Relaxed structures: MnB2

Hydrostatic pressure was applied to MnB2. The atoms and the lattice relaxed at each pressure.

MnB2 (P6/mmm), at 5 GPa, spin-polarized, relaxed in PBEsol (VASP):
{"group": "P6/mmm", "cell": {"a": 2.973, "c": 2.853}, "sites": [["B", "2d", "1/3", "2/3", 0.5], ["Mn", "1a", 0, 0, 0]]}

MnB2 (P6/mmm), at 10 GPa, spin-polarized, relaxed in PBEsol (VASP):
{"group": "P6/mmm", "cell": {"a": 2.961, "c": 2.826}, "sites": [["B", "2d", "1/3", "2/3", 0.5], ["Mn", "1a", 0, 0, 0]]}

MnB2 (P6/mmm), at 15 GPa, spin-polarized, relaxed in PBEsol (VASP):
{"group": "P6/mmm", "cell": {"a": 2.949, "c": 2.803}, "sites": [["B", "2d", "1/3", "2/3", 0.5], ["Mn", "1a", 0, 0, 0]]}

MnB2 (P6/mmm), at 20 GPa, spin-polarized, relaxed in PBEsol (VASP):
{"group": "P6/mmm", "cell": {"a": 2.938, "c": 2.781}, "sites": [["B", "2d", "1/3", "2/3", 0.5], ["Mn", "1a", 0, 0, 0]]}
